Relaxed structures: CaPt4Au8

In CaPt4Au8, one Au atom in 16 (next to 6 Au and 4 Pt) was replaced by Li, Ag or Cd. All runs used one cell of 26 atoms, in which the atoms and the lattice relaxed.

CaPt4Au8 (C2/m), relaxed in r2SCAN:
{"group": "C2/m", "cell": {"a": 10.812, "b": 9.256, "c": 5.585, "beta": 121.09}, "sites": [["Au", "4g", 0, 0.3301, 0], ["Au", "4h", 0, 0.2214, 0.5], ["Au", "4i", 0.17, 0.5, 0.6699], ["Au", "4i", 0.2216, 0, 0.7216], ["Ca", "2a", 0, 0, 0], ["Pt", "4e", 0.25, 0.25, 0], ["Pt", "4f", 0.25, 0.25, 0.5]]}

CaPt4Au8 (C2/m), relaxed in PBEsol:
{"group": "C2/m", "cell": {"a": 10.716, "b": 9.203, "c": 5.493, "beta": 120.83}, "sites": [["Au", "4g", 0, 0.3367, 0], ["Au", "4h", 0, 0.2202, 0.5], ["Au", "4i", 0.1633, 0.5, 0.6632], ["Au", "4i", 0.2198, 0, 0.7198], ["Ca", "2a", 0, 0, 0], ["Pt", "4e", 0.25, 0.25, 0], ["Pt", "4f", 0.25, 0.25, 0.5]]}

CaPt4Au8 (C2/m), relaxed in HSE06:
{"group": "C2/m", "cell": {"a": 10.826, "b": 9.295, "c": 5.537, "beta": 120.73}, "sites": [["Au", "4g", 0, 0.3333, 0], ["Au", "4h", 0, 0.2216, 0.5], ["Au", "4i", 0.1666, 0.5, 0.6666], ["Au", "4i", 0.2215, 0, 0.7214], ["Ca", "2a", 0, 0, 0], ["Pt", "4e", 0.25, 0.25, 0], ["Pt", "4f", 0.25, 0.25, 0.5]]}

Ag substituting for Au (next to 6 Au and 4 Pt) in CaPt4Au8 (C2/m), 1 in 16, relaxed in r2SCAN:
26
Lattice="-4.6261 4.6341 -2.7888 -4.6261 -4.6341 -2.7888 -4.6291 4.6341 8.3713" pbc="T T T"
Ca -9.168 0 -5.51
Pt -6.96 -2.293 -4.193
Pt -6.96 2.293 -4.193
Au -4.637 -1.577 -2.795
Au -7.214 0 -2.764
Au -4.637 1.577 -2.795
Au -9.267 2.055 -2.788
Pt -6.955 2.318 -1.391
Ca -9.178 0 -0.062
Au -6.145 0 0.016
Au -2.969 0 -0.038
Au -4.641 2.579 0.001
Au -9.277 3.061 0.008
Au -6.725 4.634 0.003
Pt -11.588 2.343 1.403
Pt -6.956 2.316 1.398
Pt -2.329 2.316 1.398
Au -7.29 0 2.768
Au -4.65 1.573 2.797
Au -9.279 2.061 2.793
Au -10.758 4.634 2.779
Au -7.589 4.634 2.831
Pt -6.961 2.292 4.192
Pt -2.33 2.318 4.186
Au -4.653 2.573 5.582
Ag -6.708 4.634 5.58

Ag substituting for Au (next to 6 Au and 4 Pt) in CaPt4Au8 (C2/m), 1 in 16, relaxed in PBEsol:
26
Lattice="-4.596 4.6042 -2.7446 -4.596 -4.6042 -2.7446 -4.5984 4.6042 8.2378" pbc="T T T"
Ca -9.143 0 -5.445
Pt -6.905 -2.286 -4.124
Pt -6.905 2.286 -4.124
Au -7.176 0 -2.726
Au -9.202 2.031 -2.746
Pt -6.905 2.306 -1.372
Ca -9.15 0 -0.042
Au -6.072 0 0.011
Au -3.051 0 -0.038
Au -4.606 2.574 -0.002
Au -9.208 3.1 0.005
Au -6.648 4.604 0.002
Pt -11.502 2.318 1.381
Pt -6.905 2.305 1.376
Pt -2.309 2.298 1.373
Au -7.221 0 2.73
Au -10.655 4.604 2.739
Au -4.612 1.504 2.75
Au -9.207 2.034 2.75
Au -7.638 4.604 2.785
Pt -6.906 2.286 4.126
Pt -2.309 2.299 4.12
Au -4.611 2.57 5.495
Au -9.197 3.102 5.49
Ag -6.629 4.604 5.492
Au -9.197 6.107 5.49

Ag substituting for Au (next to 6 Au and 4 Pt) in CaPt4Au8 (C2/m), 1 in 16, relaxed in HSE06:
26
Lattice="-4.6466 4.6506 -2.7697 -4.6466 -4.6506 -2.7697 -4.6504 4.6506 8.3153" pbc="T T T"
Ca -9.245 0 -5.479
Pt -6.983 -2.308 -4.161
Pt -6.983 2.308 -4.161
Au -9.303 2.069 -2.771
Au -7.231 0 -2.748
Pt -6.981 2.331 -1.383
Ca -9.252 0 -0.056
Au -6.175 0 0.013
Au -3.059 0 -0.034
Au -4.656 2.582 -0.001
Au -9.309 3.098 0.007
Au -6.731 4.651 0.003
Pt -11.629 2.345 1.394
Pt -6.979 2.328 1.389
Pt -2.334 2.319 1.387
Au -7.302 0 2.754
Au -4.663 1.553 2.777
Au -9.308 2.085 2.777
Au -10.81 4.651 2.765
Au -7.697 4.651 2.808
Pt -6.983 2.306 4.164
Pt -2.332 2.322 4.159
Au -4.661 2.565 5.547
Au -9.3 3.095 5.541
Ag -6.704 4.651 5.544
Au -9.3 6.206 5.541
